Relaxed structures: MgRh2Al

One point defect at a time was put into MgRh2Al: Al-on-Mg antisite; Rh-on-Mg antisite; Mg-on-Al antisite. The perfect cell has 32 atoms. Its lattice was held, and the atoms relaxed.

A neutral Al-on-Mg antisite in MgRh2Al (P4/mmm), 32-atom cell, relaxed in r2SCAN:
{"group": "I4/mmm", "cell": {"a": 8.518, "c": 12.263}, "sites": [["Al", "2a", 0, 0, 0], ["Al", "4d", 0, 0.5, 0.25], ["Al", "4e", 0, 0, 0.2508], ["Al", "8f", 0.25, 0.25, 0.25], ["Mg", "2b", 0, 0, 0.5], ["Mg", "4c", 0, 0.5, 0], ["Mg", "8h", 0.249, 0.249, 0.5], ["Rh", "16n", 0, 0.2456, 0.13], ["Rh", "16n", 0, 0.2508, 0.3661]]}

A neutral Al-on-Mg antisite in MgRh2Al (P4/mmm), 32-atom cell, relaxed in PBEsol:
{"group": "I4/mmm", "cell": {"a": 8.496, "c": 12.251}, "sites": [["Al", "2a", 0, 0, 0], ["Al", "4d", 0, 0.5, 0.25], ["Al", "4e", 0, 0, 0.251], ["Al", "8f", 0.25, 0.25, 0.25], ["Mg", "2b", 0, 0, 0.5], ["Mg", "4c", 0, 0.5, 0], ["Mg", "8h", 0.2487, 0.2487, 0.5], ["Rh", "16n", 0, 0.2455, 0.1301], ["Rh", "16n", 0, 0.2508, 0.3658]]}

A neutral Rh-on-Mg antisite in MgRh2Al (P4/mmm), 32-atom cell, relaxed in r2SCAN:
{"group": "I4/mmm", "cell": {"a": 8.518, "c": 12.263}, "sites": [["Al", "4d", 0, 0.5, 0.25], ["Al", "4e", 0, 0, 0.2513], ["Al", "8f", 0.25, 0.25, 0.25], ["Mg", "2b", 0, 0, 0.5], ["Mg", "4c", 0, 0.5, 0], ["Mg", "8h", 0.2479, 0.2479, 0], ["Rh", "2a", 0, 0, 0], ["Rh", "16n", 0, 0.2467, 0.1327], ["Rh", "16n", 0, 0.2512, 0.367]]}

A neutral Rh-on-Mg antisite in MgRh2Al (P4/mmm), 32-atom cell, relaxed in PBEsol:
{"group": "I4/mmm", "cell": {"a": 8.496, "c": 12.251}, "sites": [["Al", "4d", 0, 0.5, 0.25], ["Al", "4e", 0, 0, 0.2513], ["Al", "8f", 0.25, 0.25, 0.25], ["Mg", "2b", 0, 0, 0.5], ["Mg", "4c", 0, 0.5, 0], ["Mg", "8h", 0.2481, 0.2481, 0], ["Rh", "2a", 0, 0, 0], ["Rh", "16n", 0, 0.2462, 0.1326], ["Rh", "16n", 0, 0.2514, 0.3666]]}

A neutral Mg-on-Al antisite in MgRh2Al (P4/mmm), 32-atom cell, relaxed in r2SCAN:
{"group": "I4/mmm", "cell": {"a": 8.518, "c": 12.263}, "sites": [["Al", "2b", 0, 0, 0.5], ["Al", "4c", 0, 0.5, 0], ["Al", "8h", 0.2489, 0.2489, 0], ["Mg", "2a", 0, 0, 0], ["Mg", "4d", 0, 0.5, 0.25], ["Mg", "4e", 0, 0, 0.2489], ["Mg", "8f", 0.25, 0.25, 0.25], ["Rh", "16n", 0, 0.2491, 0.383], ["Rh", "16n", 0, 0.2548, 0.1188]]}

A neutral Mg-on-Al antisite in MgRh2Al (P4/mmm), 32-atom cell, relaxed in PBEsol:
{"group": "I4/mmm", "cell": {"a": 8.496, "c": 12.251}, "sites": [["Al", "2b", 0, 0, 0.5], ["Al", "4c", 0, 0.5, 0], ["Al", "8h", 0.2488, 0.2488, 0], ["Mg", "2a", 0, 0, 0], ["Mg", "4d", 0, 0.5, 0.25], ["Mg", "4e", 0, 0, 0.2487], ["Mg", "8f", 0.25, 0.25, 0.25], ["Rh", "16n", 0, 0.2491, 0.3832], ["Rh", "16n", 0, 0.2549, 0.1187]]}
